Orthorhombic CdCrB3O7 from first principles

The starting structure is that of CaAlB3O7 (Cmme), with Al replaced by Cr, and Ca replaced by Cd.

Method
VASP relaxed the atoms and the lattice in PBE+U, with PBE PAW potentials (B, O, Cr_pv, Cd), a 520 eV cutoff, Gaussian smearing of 0.05 eV, U = 3.7 eV on Cr d and 4×4×5 k-points along the computed cell's own vectors. r2SCAN was run once at that geometry, with no U, from the same starting spins. Its potential for Cr has the 3p shell in the core. The spins are collinear and spin–orbit coupling is left out, so no moment has an orbital part. An atom's moment is the part within a sphere round it, so the atoms' moments needn't add up to the cell's. In a test, such moments on V to Ni lay typically 0.2 to 0.4 μB from measured ordered moments. In a test, a search of spin orders like the one below ended with antiparallel spins for three in four known antiferromagnets, and with parallel ones for seven in eight ferromagnets.

Computing times, on virtual CPUs of a shared Intel Xeon server
Method | k-points | Work | Runs | Total CPU time
PBE+U (VASP) | 4×4×5 | 1 cell of 24 atoms, relaxed | 4 | 70 min
r2SCAN (VASP) | 4×4×5 | 1 cell of 24 atoms, fixed geometry | 1 | 42 min
A total includes any relaxation, mostly from another method's geometry, and further runs for band edges, spin states, other properties or references, whose cells and meshes can differ.

The PBE+U formation energy is against the pure elements, each relaxed by the same method but with no U on Cr. It includes the fitted corrections of Wang et al. (2021) that the Materials Project uses: −0.687 eV for each O and −1.999 eV for each Cr. In a test on known compounds, such values lay typically 0.05 eV per atom from measured enthalpies, and over 0.18 in one case of ten. It doesn't show whether the crystal is stable against other compounds.

Structure
The crystal is orthorhombic (Cmme). Its 24-atom cell in extended XYZ format, in Å:
24
Lattice="3.9838 -5.9843 0 3.9838 5.9843 0 0 0 4.5422" pbc="T T T"
B 3.984 -4.324 2.074
B 3.984 1.66 2.469
B 1.992 0 2.271
B 3.984 -1.66 2.074
B 3.984 4.324 2.469
B 5.976 0 2.271
O 3.984 4.33 1.062
O 3.984 -1.654 3.481
O 2.811 0.886 3.136
O 5.157 0.886 3.136
O 1.173 -0.886 3.136
O 5.157 -0.886 1.406
O 6.794 -0.886 3.136
O 3.984 -4.33 3.481
O 2.811 -0.886 1.406
O 3.984 -2.992 1.454
O 3.984 2.992 3.088
O 6.794 0.886 1.406
O 1.173 0.886 1.406
O 3.984 1.654 1.062
Cr 3.984 0 0
Cr 0 0 0
Cd 1.992 2.992 0
Cd 1.992 -2.992 0

Spin moments in μB, in the same order of atoms:
PBE+U: −0.01 0.01 0.00 0.01 −0.01 0.00 0.01 −0.01 −0.02 −0.02 0.02 −0.02 0.02 0.01 −0.02 0.00 0.00 0.02 0.02 −0.01 2.95 −2.95 0.00 0.00
r2SCAN: −0.01 0.01 0.00 0.01 −0.01 0.00 0.00 0.00 −0.01 −0.01 0.01 −0.01 0.01 0.00 −0.01 0.00 0.00 0.01 0.01 0.00 2.90 −2.90 0.00 0.00

Results
Net spin moment of the 24-atom cell: PBE+U gives 0.00 μB, r2SCAN gives 0.00 μB
Formation energy: PBE+U gives −2.500 eV/atom
Volume: PBE+U gives 9.02 Å³ per atom

In PBE+U the state given has antiparallel spins that cancel, and a gap at the computed k-points. Its spins started with sizes of 4 μB on Cr. The crystal was first relaxed from a start with parallel spins, and one other pattern of signs was then tried at that geometry. That lay 2 meV per atom of Cr below the first state, so it was relaxed in its turn and is the one given. The first had parallel spins, with a net moment of 6.00 μB for this cell. So small a difference leaves the true order open. The relaxation kept the symmetry of the atoms and their starting spins. Any distortions of under 0.02 Å were then averaged out.